Relaxed structures: KNa2LaCl6

One point defect at a time was put into KNa2LaCl6: La-on-Na antisite (site 1 of 2); La-on-Na antisite (site 2 of 2); Cl vacancy (site 2 of 2). The perfect cell has 30 atoms. Its lattice was held, and the atoms relaxed.

KNa2LaCl6 (R3), relaxed in r2SCAN:
{"group": "R3", "cell": {"a": 7.249, "c": 19.382}, "sites": [["Cl", "9b", 0.0051, 0.3186, 0.8862], ["Cl", "9b", 0.0234, 0.6172, 0.0579], ["K", "3a", 0, 0, 0.0019], ["La", "3a", 0, 0, 0.4881], ["Na", "3a", 0, 0, 0.2885], ["Na", "3a", 0, 0, 0.7967]]}

KNa2LaCl6 (R3), relaxed in PBEsol:
{"group": "R3", "cell": {"a": 7.221, "c": 19.283}, "sites": [["Cl", "9b", 0.0005, 0.3159, 0.8864], ["Cl", "9b", 0.0267, 0.6209, 0.0584], ["K", "3a", 0, 0, 0.0016], ["La", "3a", 0, 0, 0.488], ["Na", "3a", 0, 0, 0.2877], ["Na", "3a", 0, 0, 0.7961]]}

A neutral La-on-Na antisite (site 1 of 2) in KNa2LaCl6 (R3), 30-atom cell, relaxed in r2SCAN:
30
Lattice="-7.2493 0 0 -3.6247 -6.2781 0 0 0 19.382" pbc="T T T"
K -3.734 -6.236 0.294
Cl -2.39 -3.659 1.16
Cl -5.775 -2.409 1.158
Cl -2.984 -0.118 1.198
Na -7.347 -4.163 2.554
La -3.706 -2.089 3.06
Cl -5.031 -4.263 4.242
Cl -8.522 -6.13 4.264
Cl -8.43 -2.19 4.286
Na -0.058 -0.019 5.574
K -7.27 -4.229 6.494
Cl -2.873 -4.394 7.524
Cl -5.914 -1.69 7.504
Cl -2.066 -0.348 7.557
Na -3.606 -2.165 8.9
La -7.206 -0.084 9.403
Cl -8.541 -2.266 10.57
Cl -4.67 -0.151 10.634
Cl -4.722 -4.141 10.682
Na -7.166 -4.281 11.944
K -3.48 -2.129 12.8
Cl -6.412 -2.196 13.631
Cl -9.184 -4.511 13.984
Cl -5.827 -5.872 14.051
La -7.074 -0.219 15.574
La -7.091 -3.837 15.895
Cl -4.661 -4.321 17.274
Cl -1.393 -1.87 17.302
Cl -8.596 -5.975 17.424
Na -3.783 -1.996 18.587

A neutral La-on-Na antisite (site 1 of 2) in KNa2LaCl6 (R3), 30-atom cell, relaxed in PBEsol:
30
Lattice="-7.2214 0 0 -3.6107 -6.2539 0 0 0 19.2825" pbc="T T T"
K -3.721 -6.198 0.273
Cl -2.401 -3.638 1.143
Cl -5.742 -2.372 1.142
Cl -2.967 -0.125 1.175
Na -7.319 -4.137 2.521
La -3.694 -2.071 3.028
Cl -8.464 -6.111 4.24
Cl -5.012 -4.213 4.213
Cl -8.426 -2.188 4.263
Na -0.057 -0.013 5.535
K -7.239 -4.207 6.447
Cl -2.838 -4.393 7.506
Cl -5.913 -1.685 7.482
Cl -2.047 -0.315 7.541
Na -3.589 -2.154 8.854
La -7.174 -0.082 9.363
Cl -1.288 -2.22 10.546
Cl -4.675 -0.175 10.606
Cl -4.67 -4.136 10.653
Na -7.136 -4.263 11.864
K -3.472 -2.129 12.752
Cl -6.383 -2.214 13.614
Cl -9.153 -4.513 13.929
Cl -5.828 -5.86 14.021
La -7.071 -0.218 15.474
La -7.095 -3.851 15.806
Cl -4.66 -4.318 17.125
Cl -1.295 -1.872 17.246
Cl -8.593 -5.949 17.289
Na -3.752 -1.992 18.461

A neutral La-on-Na antisite (site 2 of 2) in KNa2LaCl6 (R3), 30-atom cell, spin-polarized, relaxed in r2SCAN:
30
Lattice="-7.2493 0 0 -3.6247 -6.2781 0 0 0 19.382" pbc="T T T"
Cl -2.399 -3.79 1.206
Cl -5.707 -2.306 1.206
Cl -2.768 -0.183 1.206
Na -7.249 -4.185 2.397
La -3.625 -2.093 3.108
Cl -8.347 -5.993 4.326
Cl -5.135 -4.232 4.326
Cl -8.266 -2.331 4.326
La 0 0 5.692
K -7.249 -4.185 6.65
Cl -2.86 -4.153 7.501
Cl -5.791 -1.725 7.501
Cl -2.223 -0.401 7.501
Na -3.625 -2.093 9.142
La 0 0 9.333
Cl -4.845 -4.067 10.634
Cl -1.304 -2.162 10.634
Cl -4.725 -0.048 10.634
Na -7.249 -4.185 12.039
K -3.625 -2.093 12.918
Cl -5.943 -5.826 14.016
Cl -9.323 -4.497 14.016
Cl -6.482 -2.234 14.016
Na 0 0 15.419
La -7.249 -4.185 15.895
Cl -4.741 -4.256 17.171
Cl -1.193 -1.978 17.171
Cl -4.94 -0.044 17.171
Na -3.625 -2.093 18.569
K 0 0 19.326

A neutral La-on-Na antisite (site 2 of 2) in KNa2LaCl6 (R3), 30-atom cell, spin-polarized, relaxed in PBEsol:
30
Lattice="-7.2214 0 0 -3.6107 -6.2539 0 0 0 19.2825" pbc="T T T"
Cl -2.389 -3.754 1.179
Cl -5.667 -2.308 1.179
Cl -2.776 -0.192 1.179
Na -7.221 -4.169 2.372
La -3.611 -2.085 3.037
Cl -8.392 -6.045 4.24
Cl -5.011 -4.245 4.24
Cl -8.261 -2.217 4.24
La 0 0 5.767
K -7.221 -4.169 6.478
Cl -2.797 -4.175 7.49
Cl -5.827 -1.744 7.49
Cl -2.207 -0.335 7.49
Na -3.611 -2.085 9.107
La 0 0 9.291
Cl -4.783 -4.064 10.625
Cl -1.31 -2.11 10.625
Cl -4.739 -0.08 10.625
Na -7.221 -4.169 11.947
K -3.611 -2.085 12.833
Cl -5.957 -5.815 13.987
Cl -9.279 -4.441 13.987
Cl -6.428 -2.251 13.987
Na 0 0 15.333
La -7.221 -4.169 15.82
Cl -4.755 -4.271 17.108
Cl -1.145 -1.983 17.108
Cl -4.932 0 17.108
Na -3.611 -2.085 18.412
K 0 0 19.255

A neutral Cl vacancy (site 2 of 2) in KNa2LaCl6 (R3), 30-atom cell, spin-polarized, relaxed in r2SCAN:
29
Lattice="-7.2493 0 0 -3.6247 -6.2781 0 0 0 19.382" pbc="T T T"
K -3.619 -6.262 0.029
Cl -2.846 -0.109 1.146
Cl -2.324 -3.717 1.162
Cl -5.68 -2.365 1.156
Na -7.24 -4.154 2.563
La -3.605 -2.046 3.026
Cl -4.97 -4.131 4.317
Cl -8.342 -2.155 4.277
Cl -8.369 -6.129 4.352
Na -3.638 -6.205 5.57
K -7.192 -4.048 6.64
Cl -2.04 -0.364 7.535
Cl -2.844 -4.412 7.578
Na -3.682 -2.122 8.892
La -7.276 -0.065 9.502
Cl -1.367 -2.242 10.646
Cl -4.714 -0.135 10.641
Cl -4.843 -4.048 10.661
Na -7.26 -4.23 12.02
K -3.632 -2.12 12.898
Cl -5.954 -5.847 14.031
Cl -9.327 -4.517 14.026
Cl -6.495 -2.249 14.017
Na -7.254 -0.014 15.438
La -7.253 -4.192 15.896
Cl -4.754 -4.278 17.171
Cl -1.163 -1.983 17.184
Cl -4.957 -0.025 17.18
Na -3.624 -2.09 18.525

A neutral Cl vacancy (site 2 of 2) in KNa2LaCl6 (R3), 30-atom cell, spin-polarized, relaxed in PBEsol:
29
Lattice="-7.2214 0 0 -3.6107 -6.2539 0 0 0 19.2825" pbc="T T T"
K -3.603 -6.24 0.026
Cl -2.819 -0.136 1.149
Cl -2.334 -3.708 1.163
Cl -5.647 -2.337 1.164
Na -7.207 -4.145 2.54
La -3.587 -2.048 3.012
Cl -8.3 -6.121 4.332
Cl -4.945 -4.098 4.303
Cl -8.33 -2.178 4.267
Na -3.603 -6.199 5.525
K -7.164 -4.058 6.595
Cl -1.999 -0.354 7.506
Cl -2.813 -4.426 7.561
Na -3.695 -2.103 8.801
La -0.046 -0.035 9.469
Cl -4.811 -4.038 10.613
Cl -1.366 -2.197 10.581
Cl -4.733 -0.143 10.582
Na -7.247 -4.202 11.951
K -3.62 -2.1 12.826
Cl -5.961 -5.82 13.966
Cl -9.286 -4.465 13.964
Cl -6.455 -2.257 13.955
Na -0.009 -0.009 15.346
La -7.228 -4.172 15.816
Cl -8.554 -6.252 17.089
Cl -4.76 -4.275 17.085
Cl -8.358 -1.981 17.096
Na -3.611 -2.08 18.421
